Relaxed structures: PbZnS2

In PbZnS2, one Pb atom in 8 was replaced by Ga, Ag or Bi. All runs used one cell of 32 atoms, in which the atoms and the lattice relaxed.

Ga substituting for Pb in PbZnS2 (P63mc), 1 in 8, relaxed in rev-vdW-DF2 (VASP):
{"group": "P3m1", "cell": {"a": 7.743, "c": 14.819}, "sites": [["Ga", "1a", 0, 0, 0.4556], ["Pb", "1b", "1/3", "2/3", 0.82], ["Pb", "3d", 0.0006, 0.5003, 0.3117], ["Pb", "3d", 0.3219, 0.161, 0.8281], ["S", "1a", 0, 0, 0.6188], ["S", "1a", 0, 0, 0.9417], ["S", "1b", "1/3", "2/3", 0.1413], ["S", "1b", "1/3", "2/3", 0.4241], ["S", "3d", 0.0057, 0.5029, 0.647], ["S", "3d", 0.3351, 0.1676, 0.4288], ["S", "3d", 0.3383, 0.1691, 0.1477], ["S", "3d", 0.5004, 0.0007, 0.9288], ["Zn", "1a", 0, 0, 0.1057], ["Zn", "1b", "1/3", "2/3", 0.5811], ["Zn", "3d", 0.361, 0.1805, 0.5906], ["Zn", "3d", 0.5021, 0.0042, 0.088]]}

Ag substituting for Pb in PbZnS2 (P63mc), 1 in 8, relaxed in rev-vdW-DF2 (VASP):
{"group": "P3m1", "cell": {"a": 7.767, "c": 14.662}, "sites": [["Ag", "1a", 0, 0, 0.4005], ["Pb", "1b", "1/3", "2/3", 0.8223], ["Pb", "3d", 0.0053, 0.5027, 0.3209], ["Pb", "3d", 0.3268, 0.1634, 0.8249], ["S", "1a", 0, 0, 0.639], ["S", "1a", 0, 0, 0.9368], ["S", "1b", "1/3", "2/3", 0.1389], ["S", "1b", "1/3", "2/3", 0.4326], ["S", "3d", 0, 0.5, 0.6477], ["S", "3d", 0.3379, 0.1689, 0.1465], ["S", "3d", 0.3536, 0.1768, 0.4288], ["S", "3d", 0.5007, 0.0015, 0.9286], ["Zn", "1a", 0, 0, 0.1057], ["Zn", "1b", "1/3", "2/3", 0.5926], ["Zn", "3d", 0.3396, 0.1698, 0.5894], ["Zn", "3d", 0.5017, 0.0033, 0.0905]]}

Bi substituting for Pb in PbZnS2 (P63mc), 1 in 8, relaxed in rev-vdW-DF2 (VASP):
{"group": "P3m1", "cell": {"a": 7.746, "c": 14.729}, "sites": [["Bi", "1a", 0, 0, 0.3322], ["Pb", "1b", "1/3", "2/3", 0.8246], ["Pb", "3d", 0.0039, 0.502, 0.3206], ["Pb", "3d", 0.3339, 0.1669, 0.827], ["S", "1a", 0, 0, 0.6492], ["S", "1a", 0, 0, 0.9338], ["S", "1b", "1/3", "2/3", 0.1493], ["S", "1b", "1/3", "2/3", 0.4303], ["S", "3d", 0.0007, 0.5004, 0.6462], ["S", "3d", 0.0012, 0.5006, 0.934], ["S", "3d", 0.33, 0.165, 0.4326], ["S", "3d", 0.3318, 0.1659, 0.1501], ["Zn", "1a", 0, 0, 0.0935], ["Zn", "1b", "1/3", "2/3", 0.5911], ["Zn", "3d", 0.3315, 0.1657, 0.595], ["Zn", "3d", 0.5004, 0.0007, 0.0932]]}
